Relaxed structures: MgTe

Hydrostatic pressure was applied to MgTe. The atoms and the lattice relaxed at each pressure.

MgTe (P63mc), at 6 GPa, relaxed in PBE:
{"group": "P6_3mc", "cell": {"a": 4.408, "c": 7.167}, "sites": [["Mg", "2b", "1/3", "2/3", 0.9967], ["Te", "2b", "1/3", "2/3", 0.3733]]}
